Relaxed structures: Be3ZnO4

Biaxial strain was applied to Be3ZnO4 in the (001) plane. Positive strain is tensile. The atoms and the rest of the lattice relaxed, so that the only stress is the imposed one.

Be3ZnO4 (I-42m), relaxed in PBEsol (VASP):
{"group": "I-42m", "cell": {"a": 4.026, "c": 7.854}, "sites": [["Be", "2a", 0, 0, 0], ["Be", "4d", 0, 0.5, 0.25], ["O", "8i", 0.2206, 0.2206, 0.8628], ["Zn", "2b", 0, 0, 0.5]]}

Be3ZnO4 (I-42m), +0.5% biaxial strain in the (001) plane, relaxed in PBEsol (VASP):
{"group": "I-42m", "cell": {"a": 4.046, "c": 7.808}, "sites": [["Be", "2a", 0, 0, 0], ["Be", "4d", 0, 0.5, 0.25], ["O", "8i", 0.2205, 0.2205, 0.8628], ["Zn", "2b", 0, 0, 0.5]]}

Be3ZnO4 (I-42m), +1% biaxial strain in the (001) plane, relaxed in PBEsol (VASP):
{"group": "I-42m", "cell": {"a": 4.066, "c": 7.762}, "sites": [["Be", "2a", 0, 0, 0], ["Be", "4d", 0, 0.5, 0.25], ["O", "8i", 0.2205, 0.2205, 0.8628], ["Zn", "2b", 0, 0, 0.5]]}

Be3ZnO4 (I-42m), +1.5% biaxial strain in the (001) plane, relaxed in PBEsol (VASP):
{"group": "I-42m", "cell": {"a": 4.086, "c": 7.715}, "sites": [["Be", "2a", 0, 0, 0], ["Be", "4d", 0, 0.5, 0.25], ["O", "8i", 0.2205, 0.2205, 0.8627], ["Zn", "2b", 0, 0, 0.5]]}

Be3ZnO4 (I-42m), +1.5% biaxial strain in the (001) plane, other dimensions held, relaxed in PBEsol (VASP):
{"group": "I-42m", "cell": {"a": 4.086, "c": 7.854}, "sites": [["Be", "2a", 0, 0, 0], ["Be", "4d", 0, 0.5, 0.25], ["O", "8i", 0.2208, 0.2208, 0.863], ["Zn", "2b", 0, 0, 0.5]]}
